Crystal record: Hf3TiFe2 (Amm2)

This crystal was derived from Nb2Ru (I4/mmm) by replacing Nb by Hf, then replacing 25% of the Hf by Ti in an ordered pattern, then replacing Ru by Fe.

Structure relaxed by PBEsol in the program GPAW. Also run on that structure: rMS-RPBEl (VASP). Relaxed separately: the machine-learned potential PET-OMat-S and r2SCAN (VASP).

Computing times, on virtual CPUs of a shared Intel Xeon server
Method | k-points | One run
PBEsol (GPAW) | 8×8×8 | 3.8 min on 8 CPUs
r2SCAN (VASP) | 8×8×8 | not given
rMS-RPBEl (VASP) | 8×8×8 | not given
PET-OMat-S | n/a | under 1 s on 1 CPU
PBEsol+DMFT (w2dynamics) | 8×8×8 | not given
One run is the wall time to compute the 6-atom cell from scratch, at fixed geometry with those k-points, plus any analysis of its bands, orbitals and charges, which differs between methods. DMFT's k-points and times are for primitive cells, which can have fewer atoms, and one run covers its bands and all the iterations of its loop.

rMS-RPBEl is a regularised meta-GGA “made simple”, meant for molecules on metals. The density of states is a broadened average over interpolated bands, and can be 20% or more from the value at the Fermi level itself. Bulk Hf3TiFe2 was computed with parallel spins. At its relaxed geometry under PBEsol, one antiparallel start ends within 15 meV per magnetic atom, so the true order is left open.

The crystal is orthorhombic (Amm2). Its primitive cell in fractional coordinates:
a, b, c = 4.395, 4.392, 5.512 Å; α, β, γ = 90°, 66.5°, 90°
Ti 0.8524 0.5 0.2952
Hf 0.3519 0 0.2963
Hf 0.6529 0 0.6943
Hf 0.15 0.5 0.7001
Fe 0.9971 0 0.0057
Fe 0.4958 0.5 0.0084

At 0 K, PET-OMat-S finds no imaginary vibration in a supercell of 48 atoms.

Property | Method and value
Formation energy (eV/atom) | PBEsol gives −0.152, PET-OMat-S gives −0.146
Spin moment per atom (μB) | PBEsol gives 0.12, r2SCAN gives 0.39, rMS-RPBEl gives 0.18
Volume per atom (Å³) | PBEsol gives 16.26, PET-OMat-S gives 16.78
Bulk modulus (GPa) | PET-OMat-S gives 124
Density of states at E_F (states/eV per atom) | PBEsol gives 1.19, r2SCAN gives 0.98, rMS-RPBEl gives 0.90

It has no band gap in PBEsol, and the states at the Fermi level are mainly Fe d and Hf d. Dynamical mean-field theory (PBEsol+DMFT in w2dynamics; U = 6.6 eV and J = 0.82 eV on Fe d; U = 3.7 eV and J = 0.57 eV on Ti d) describes the paramagnet at 600 K. Such results depend on U and J. The paramagnet is a Fermi liquid. It has a mass enhancement of 1.3 and no large unscreened d moment.